Computed properties of Ag3Cu2In (P-6m2)

The starting structure is that of Ag (P6_3/mmc), with 1/6 of the Ag replaced by In and 1/3 of the Ag replaced by Cu in one ordered arrangement.

PBE: plane-wave DFT (VASP), gave the structure
PET-OMat-S: machine-learned potential, relaxed for itself

Computing times, on virtual CPUs of a shared server
Method | k-points | One run
PBE (VASP) | 15×15×3 | 2.2 min on 1 CPU
SCAN (VASP) | 15×15×3 | 16 min on 2 CPUs
PET-OMat-S | n/a | under 1 s on 1 CPU
One run is the wall time to compute the 6-atom cell from scratch, at fixed geometry with those k-points, plus any analysis of its bands, orbitals and charges, which differs between methods.

The density of states is a broadened average over interpolated bands, and can be 20% or more from the value at the Fermi level itself.

The crystal is hexagonal (P-6m2). Its primitive cell in POSCAR format:
Ag3Cu2In
1.0
1.4829 -2.5684 0
1.4829 2.5684 0
0 0 13.4079
Cu Ag In
2 3 1
Direct
0.3333 0.6667 0.1639
0.3333 0.6667 0.8361
0 0 0.3215
0.3333 0.6667 0.5
0 0 0.6785
0 0 0

Property | Method and value
Formation energy (eV/atom) | PBE gives 0.121, PET-OMat-S gives 0.127
Volume per atom (Å³) | PBE gives 17.02, PET-OMat-S gives 16.96
Bulk modulus (GPa) | PET-OMat-S gives 86
Density of states at E_F (states/eV per atom) | PBE gives 0.25
Highest phonon at Γ (cm⁻¹) | PET-OMat-S gives 193

It has no band gap in PBE. With 20×20×4 k-points in place of 15×15×3, PBE gives a density of states at E_F of 0.29 states/eV per atom.

At 0 K, local-orbital PW91 in the program SIESTA finds no imaginary vibration at the zone centre. In PBE it is unstable against its elements.